Relaxed structures: InP

Hydrostatic pressure was applied to InP. The atoms and the lattice relaxed at each pressure.

InP (P63mc), at 0.5 GPa, relaxed in PBE (VASP):
{"group": "P6_3mc", "cell": {"a": 4.195, "c": 6.883}, "sites": [["In", "2b", "1/3", "2/3", 0.0001], ["P", "2b", "1/3", "2/3", 0.3749]]}

InP (P63mc), at 1 GPa, relaxed in PBE (VASP):
{"group": "P6_3mc", "cell": {"a": 4.184, "c": 6.866}, "sites": [["In", "2b", "1/3", "2/3", 0.0002], ["P", "2b", "1/3", "2/3", 0.3748]]}

InP (P63mc), at 1.5 GPa, relaxed in PBE (VASP):
{"group": "P6_3mc", "cell": {"a": 4.173, "c": 6.849}, "sites": [["In", "2b", "1/3", "2/3", 0.0002], ["P", "2b", "1/3", "2/3", 0.3748]]}
